Relaxed structures: AlGaAs2

Films of AlGaAs2 with (11-20) faces were cut to different thicknesses. Each has the bulk's composition, and bare surfaces. Indices refer to the conventional cell of the ordered crystal (R3m). On the cubic axes of the simpler crystal in which Ga and Al aren't told apart, (11-20) is of the type {110}. The in-plane lattice was held at the bulk's, and all atoms relaxed.

The (11-20) surface of AlGaAs2 (R3m), 10.2 Å film, relaxed in PBE (GPAW):
20
Lattice="7.042 -0.0003 0 -2.3498 6.6427 0 0 0 21.1219" pbc="T T F"
As 5.93 0.799 6.273
As 1.224 4.105 6.251
Al -0.91 3.138 6.989
Ga 1.423 6.461 6.951
Al 6.916 0.09 8.449
Ga 2.227 3.401 8.448
As 2.225 0.9 8.53
As 4.591 4.241 8.533
Ga 3.439 0.061 10.561
As 5.813 0.888 10.561
Al 5.764 3.388 10.561
As 1.089 4.193 10.561
As 2.225 0.9 12.591
As 4.591 4.241 12.589
Al 6.916 0.09 12.673
Ga 2.227 3.401 12.673
Al -0.91 3.138 14.133
Ga 1.423 6.461 14.171
As 5.93 0.799 14.849
As 1.224 4.105 14.871

The (11-20) surface of AlGaAs2 (R3m), 12.2 Å film, relaxed in PBE (GPAW):
24
Lattice="7.042 -0.0003 0 -2.3498 6.6427 0 0 0 23.1524" pbc="T T F"
As 1.232 4.101 6.239
As 5.936 0.794 6.259
Al -0.894 3.127 6.998
Ga 1.433 6.453 6.959
Al 6.937 0.073 8.42
Ga 2.254 3.384 8.42
As 2.243 0.888 8.553
As 4.613 4.226 8.558
As 5.814 0.885 10.513
As 1.095 4.192 10.513
Ga 3.45 0.052 10.602
Al 5.782 3.376 10.601
Al 6.957 0.055 12.552
As 2.269 0.87 12.639
Ga 2.275 3.373 12.551
As 4.639 4.206 12.639
As 5.787 0.905 14.595
As 1.068 4.209 14.6
Ga 3.428 0.063 14.733
Al 5.762 3.394 14.732
Ga 2.608 3.132 16.193
Al -2.069 6.448 16.154
As 2.407 0.78 16.913
As 4.761 4.115 16.893
